Relaxed structures: RuCo2NiSi8

Biaxial strain was applied to RuCo2NiSi8 in the (001) plane. Positive strain is tensile. Indices refer to the conventional cell of the ordered crystal (Cmmm). On the tetragonal axes of the simpler crystal in which Ni and Ru aren't told apart, (001) is of the type {100}. The atoms and the rest of the lattice relaxed, so that the only stress is the imposed one.

RuCo2NiSi8 (Cmmm), -2% biaxial strain in the (001) plane, relaxed in PBEsol (GPAW):
{"group": "Cmmm", "cell": {"a": 7.46, "b": 10.781, "c": 3.872}, "sites": [["Co", "4e", 0.25, 0.25, 0], ["Ni", "2c", 0, 0.5, 0.5], ["Ru", "2d", 0, 0, 0.5], ["Si", "4i", 0, 0.1306, 0], ["Si", "4i", 0, 0.3752, 0], ["Si", "8q", 0.244, 0.367, 0.5]]}

RuCo2NiSi8 (Cmmm), -1% biaxial strain in the (001) plane, relaxed in PBEsol (GPAW):
{"group": "Cmmm", "cell": {"a": 7.536, "b": 10.891, "c": 3.833}, "sites": [["Co", "4e", 0.25, 0.25, 0], ["Ni", "2c", 0, 0.5, 0.5], ["Ru", "2d", 0, 0, 0.5], ["Si", "4i", 0, 0.1328, 0], ["Si", "4i", 0, 0.3739, 0], ["Si", "8q", 0.2444, 0.3682, 0.5]]}

RuCo2NiSi8 (Cmmm), +1% biaxial strain in the (001) plane, relaxed in PBEsol (GPAW):
{"group": "Cmmm", "cell": {"a": 7.688, "b": 11.111, "c": 3.752}, "sites": [["Co", "4e", 0.25, 0.25, 0], ["Ni", "2c", 0, 0.5, 0.5], ["Ru", "2d", 0, 0, 0.5], ["Si", "4i", 0, 0.1366, 0], ["Si", "4i", 0, 0.3708, 0], ["Si", "8q", 0.2453, 0.3709, 0.5]]}

RuCo2NiSi8 (Cmmm), +2% biaxial strain in the (001) plane, relaxed in PBEsol (GPAW):
{"group": "Cmmm", "cell": {"a": 7.764, "b": 11.221, "c": 3.708}, "sites": [["Co", "4e", 0.25, 0.25, 0], ["Ni", "2c", 0, 0.5, 0.5], ["Ru", "2d", 0, 0, 0.5], ["Si", "4i", 0, 0.1385, 0], ["Si", "4i", 0, 0.3692, 0], ["Si", "8q", 0.2456, 0.3727, 0.5]]}

RuCo2NiSi8 (Cmmm), +2% biaxial strain in the (001) plane, other dimensions held, relaxed in PBEsol (GPAW):
{"group": "Cmmm", "cell": {"a": 7.764, "b": 11.221, "c": 3.794}, "sites": [["Co", "4e", 0.25, 0.25, 0], ["Ni", "2c", 0, 0.5, 0.5], ["Ru", "2d", 0, 0, 0.5], ["Si", "4i", 0, 0.1362, 0], ["Si", "4i", 0, 0.3705, 0], ["Si", "8q", 0.2458, 0.3707, 0.5]]}
